Relaxed structures: NaBa2O6Br

In NaBa2O6Br, every Na atom was replaced by Li or K. Each began in the structure of NaBa2O6Br, and the atoms and the lattice relaxed within its symmetry.

NaBa2O6Br (Fm-3m), relaxed in PBEsol+D3(BJ) (GPAW):
{"group": "Fm-3m", "cell": {"a": 8.116}, "sites": [["Ba", "8c", 0.25, 0.25, 0.25], ["Br", "4a", 0, 0, 0], ["Na", "4b", 0, 0, 0.5], ["O", "24e", 0, 0, 0.2232]]}

NaBa2O6Br (Fm-3m), relaxed in LDA (SIESTA):
{"group": "Fm-3m", "cell": {"a": 8.072}, "sites": [["Ba", "8c", 0.25, 0.25, 0.25], ["Br", "4a", 0, 0, 0], ["Na", "4b", 0, 0, 0.5], ["O", "24e", 0, 0, 0.2248]]}

LiBa2O6Br (Fm-3m), relaxed in PBEsol+D3(BJ) (GPAW):
{"group": "Fm-3m", "cell": {"a": 7.977}, "sites": [["Ba", "8c", 0.25, 0.25, 0.25], ["Br", "4a", 0, 0, 0], ["Li", "4b", 0, 0, 0.5], ["O", "24e", 0, 0, 0.2286]]}

LiBa2O6Br (Fm-3m), relaxed in LDA (SIESTA):
{"group": "Fm-3m", "cell": {"a": 7.939}, "sites": [["Ba", "8c", 0.25, 0.25, 0.25], ["Br", "4a", 0, 0, 0], ["Li", "4b", 0, 0, 0.5], ["O", "24e", 0, 0, 0.2305]]}

KBa2O6Br (Fm-3m), relaxed in PBEsol+D3(BJ) (GPAW):
{"group": "Fm-3m", "cell": {"a": 8.352}, "sites": [["Ba", "8c", 0.25, 0.25, 0.25], ["Br", "4a", 0, 0, 0], ["K", "4b", 0, 0, 0.5], ["O", "24e", 0, 0, 0.216]]}

KBa2O6Br (Fm-3m), relaxed in LDA (SIESTA):
{"group": "Fm-3m", "cell": {"a": 8.306}, "sites": [["Ba", "8c", 0.25, 0.25, 0.25], ["Br", "4a", 0, 0, 0], ["K", "4b", 0, 0, 0.5], ["O", "24e", 0, 0, 0.2175]]}
